Trigonal La3Au3SbP2H3 from first principles

La3Au3SbP2H3 was built from LaAuAsH (P3m1) by replacing 33.3% of the As by Sb in an ordered pattern, then replacing As by P.

The geometry is from HSE06 (our DFT code, 420 eV cutoff) under symmetry constraints. Values from r2SCAN (our DFT code) and the machine-learned potential PET-OMAD-S follow a separate relaxation.

Computing times, on virtual CPUs of a shared AMD EPYC server
Method | k-points | One run
HSE06 (our DFT code) | 4×4×4 | 1.7 min on 2 CPUs
r2SCAN (our DFT code) | 4×4×4 | 39 s on 1 CPU
revTPSS (VASP) | 4×4×4 | not given
r2SCAN0 (VASP) | 2×2×2 | not given
PET-OMAD-S | n/a | under 1 s on 1 CPU
One run is the wall time to compute the 12-atom cell from scratch, at fixed geometry with those k-points, plus any analysis of its bands, orbitals and charges, which differs between methods.

Spin-orbit coupling is left out of the properties listed below, though the crystal holds Sb. The formation energy's elemental references include orthorhombic P.

The crystal is trigonal (R3). Its primitive cell in POSCAR format:
La3Au3SbP2H3
1.0
4.3367 0 4.6119
-2.1683 3.7557 4.6119
-2.1683 -3.7557 4.6119
H Sb P La Au
3 1 2 3 3
Direct
0.0092 0.3626 0.7017
0.3683 0.6758 0.0293
0.696 0.035 0.3425
0.519 0.1857 0.8524
0.8756 0.5423 0.2089
0.1993 0.866 0.5326
0.0168 0.9879 0.9924
0.3212 0.3258 0.3502
0.6591 0.6835 0.6545
0.1185 0.5191 0.8247
0.4914 0.7852 0.1858
0.8525 0.1581 0.4518

At 0 K, HSE06 finds no imaginary vibration at the zone centre.

Property | HSE06 | r2SCAN | PET-OMAD-S
Band gap (eV) | 0.56 | 0.46 | n/a
Formation energy (eV/atom) | −0.884 | −0.895 | −0.829
Volume per atom (Å³) | 18.78 | 18.93 | 18.30
Bulk modulus (GPa) | n/a | n/a | 81
Harmonic-mean electron mass (m_e) | n/a | 0.234 | n/a

r2SCAN0 typically makes a semiconductor's gap 0.7 eV too wide. The hybrid r2SCAN0 in the program VASP disagrees on the band gap, giving 1.37 eV. VdW-DF2 in the program VASP disagrees on the volume per atom, giving 21.17 Å³.